Relaxed structures: Ca

In pure Ca, a fraction x of the Ca atoms was replaced by Pb. Every composition used one cell of 4 atoms, and the atoms and the lattice relaxed.

Ca (Fm-3m), relaxed in PBEsol (VASP):
{"group": "Fm-3m", "cell": {"a": 5.456}, "sites": [["Ca", "4a", 0, 0, 0]]}

Ca3Pb (Pm-3m), unstable to distortion according to a learned potential, relaxed in PBEsol (VASP):
{"group": "Pm-3m", "cell": {"a": 4.995}, "sites": [["Ca", "3c", 0, 0.5, 0.5], ["Pb", "1a", 0, 0, 0]]}

Ca3Pb (Pm-3m), unstable to distortion according to a learned potential, relaxed in PBE (GPAW):
{"group": "Pm-3m", "cell": {"a": 5.079}, "sites": [["Ca", "3c", 0, 0.5, 0.5], ["Pb", "1a", 0, 0, 0]]}

CaPb (P4/mmm), relaxed in PBEsol (VASP):
{"group": "P4/mmm", "cell": {"a": 3.571, "c": 4.503}, "sites": [["Ca", "1a", 0, 0, 0], ["Pb", "1d", 0.5, 0.5, 0.5]]}

CaPb (P4/mmm), relaxed in PBE (GPAW):
{"group": "P4/mmm", "cell": {"a": 3.64, "c": 4.574}, "sites": [["Ca", "1a", 0, 0, 0], ["Pb", "1d", 0.5, 0.5, 0.5]]}

CaPb (P4/mmm), relaxed in SCAN (GPAW):
{"group": "P4/mmm", "cell": {"a": 3.754, "c": 4.156}, "sites": [["Ca", "1a", 0, 0, 0], ["Pb", "1d", 0.5, 0.5, 0.5]]}

Pb (Fm-3m), relaxed in SCAN (GPAW):
{"group": "Fm-3m", "cell": {"a": 4.968}, "sites": [["Pb", "4a", 0, 0, 0]]}
